CsRb3IrCuC4 (P3m1)

This crystal was modelled from Rb4IrCuC4 (P-3m1; itself made from Cs2PtC2 by substitution) by replacing 25% of the Rb by Cs in an ordered pattern.

Structure relaxed by PBEsol in the program VASP. Also run on that structure: the hybrid HSE03 (VASP).

Computing times, on virtual CPUs of a shared server
Method | k-points | One run
PBEsol (VASP) | 5×5×3 | 3 min on 1 CPU
HSE03 (VASP) | 3×3×2 | 6.4 min on 4 CPUs
One run is the wall time to compute the 10-atom cell from scratch, at fixed geometry with those k-points, plus any analysis of its bands, orbitals and charges, which differs between methods.

The HSE03 k-mesh misses a band edge, which was reached by a step of 0.19 eV along the PBEsol bands. Spin-orbit coupling is left out of the properties listed below, though the crystal holds Ir. The formation energy's elemental references include diamond-cubic C.

The crystal is trigonal (P3m1). Its primitive cell in extended XYZ format, in Å:
10
Lattice="5.4633 0 0 -2.7317 4.7314 0 0 0 10.1112" pbc="T T T"
C 0 0 1.864
C 0 0 3.146
C 0 0 7.048
C 0 0 8.334
Cu 0 0 0.037
Cs 0 3.154 1.675
Rb 2.732 1.577 3.838
Rb 0 3.154 6.233
Rb 2.732 1.577 8.223
Ir 0 0 5.103

In PBEsol it is unstable against its elements.

Property | PBEsol | HSE03
Band gap (eV) | 0.75 | 1.17
Formation energy (eV/atom) | 0.237 | n/a
Volume per atom (Å³) | 26.14 | n/a
Harmonic-mean electron mass (m_e) | 0.367 | n/a
Harmonic-mean hole mass (m_e) | 0.60 | n/a

In PBEsol the gap is direct; the valence edge is mainly Ir d and C p.